AgCuHgGeTe4 (P1)

This crystal was modelled from AgCuHgGeTe4 (I-4) by rearranging the Cu and Ge atoms into a pattern of space group P1.

PBEsol: plane-wave DFT (VASP), gave the structure
PET-OMat-S: machine-learned potential, relaxed for itself

Computing times, on virtual CPUs of a shared Intel Xeon server
Method | k-points | One run
PBEsol (VASP) | 4×4×4 | not given
r2SCAN (GPAW) | 4×4×4 | 96 min on 8 CPUs
PET-OMat-S | n/a | under 1 s on 1 CPU
One run is the wall time to compute the 24-atom cell from scratch, at fixed geometry with those k-points, plus any analysis of its bands, orbitals and charges, which differs between methods.

The density of states is a broadened average over interpolated bands, and can be 20% or more from the value at the Fermi level itself.

Triclinic, P1 (No. 1), with a = 7.506 Å, b = 7.546 Å, c = 13.936 Å, α = 100.7°, β = 100.7°, γ = 108.0°
Cu (0.502, 0.503, 0.9974), (0.419, 0.922, 0.8294), (0.755, 0.254, 0.5071)
Ge (0.159, 0.153, 0.3317), (0.833, 0.837, 0.6722), (0.072, 0.574, 0.1607)
Ag (0.985, 0.998, 0.9978), (0.687, 0.679, 0.3378), (0.329, 0.325, 0.6661)
Te (0.598, 0.842, 0.9776), (0.291, 0.529, 0.3253), (0.943, 0.200, 0.6615), (0.064, 0.805, 0.8311), (0.703, 0.478, 0.1584), (0.395, 0.142, 0.4955), (0.465, 0.714, 0.6787), (0.153, 0.381, 0.0068), (0.799, 0.063, 0.3486), (0.506, 0.277, 0.8416), (0.213, 0.952, 0.1649), (0.858, 0.609, 0.5091)
Hg (0.888, 0.417, 0.8404), (0.637, 0.087, 0.1551), (0.247, 0.760, 0.5054)

At 0 K, PET-OMat-S finds no imaginary vibration at the zone centre. In PBEsol another ordering, of space group C2, lies 28 meV/atom lower.

Method | Formation energy (eV/atom) | Volume per atom (Å³) | Bulk modulus (GPa) | Density of states within 0.4 eV of E_F (states/eV per atom)
PBEsol | −0.045 | 29.69 | n/a | 0.28
PET-OMat-S | −0.095 | 31.52 | 39 | n/a

It has no band gap in PBEsol.